Orthorhombic MgZnLa2Ge2 from first principles

MgZnLa2Ge2 was built from MgLaSn (I4/mmm) by replacing 50% of the Mg by Zn in an ordered pattern, then replacing Sn by Ge.

The DFT code relaxed the cell in r2SCAN, with the DFT code's soft PAW datasets, plane waves to 500 eV, Gaussian smearing of 0.1 eV. A copy was also relaxed with the hybrid HSE06, PBEsol and the machine-learned potential PET-MAD-S 1.6.

Computing times, on virtual CPUs of a shared AMD EPYC server
Method | k-points | One run
r2SCAN | 8×8×8 | 62 s on 1 CPU
PBEsol | 8×8×8 | 64 s on 1 CPU
r2SCAN+SOC | 8×8×8 | 71 s on 2 CPUs
HSE06 | 7×7×7 | 45 s on 6 CPUs
PET-MAD-S 1.6 | n/a | under 1 s on 1 CPU
One run is the wall time to compute the 6-atom cell from scratch, at fixed geometry with those k-points, plus any analysis of its bands, orbitals and charges, which differs between methods.

HSE06 tends to make a metal's bands too wide and its moments too large, so a GGA is often nearer to measurement. The density of states is a broadened average over interpolated bands, and can be 20% or more from the value at the Fermi level itself.

Orthorhombic, Immm (No. 71), with a = 4.289 Å, b = 4.305 Å, c = 15.744 Å
Zn 2b (1/2, 0, 0)
Mg 2d (0, 1/2, 0)
Ge 4i (0, 0, 0.3742)
La 4i (0, 0, 0.1637)

At 0 K, PBEsol finds no imaginary vibration at the zone centre.

Property | Method and value
Formation energy (eV/atom) | r2SCAN gives −0.673, HSE06 gives −0.695, PBEsol gives −0.622, PET-MAD-S 1.6 gives −0.685
Volume per atom (Å³) | r2SCAN gives 24.23, HSE06 gives 24.31, PBEsol gives 23.26, PET-MAD-S 1.6 gives 24.08
Bulk modulus (GPa) | r2SCAN gives 59, HSE06 gives 60, PBEsol gives 61, PET-MAD-S 1.6 gives 52
Density of states at E_F (states/eV per atom) | r2SCAN gives 0.47, HSE06 gives 0.42, PBEsol gives 0.55
Shear modulus (GPa) | r2SCAN gives 39, HSE06 gives 41, PBEsol gives 39, PET-MAD-S 1.6 gives 32
Debye temperature from elasticity (K) | r2SCAN gives 295, HSE06 gives 302, PBEsol gives 293, PET-MAD-S 1.6 gives 267

It has no band gap in r2SCAN, and the states at the Fermi level are mainly La d and Ge p. It has none in HSE06 either.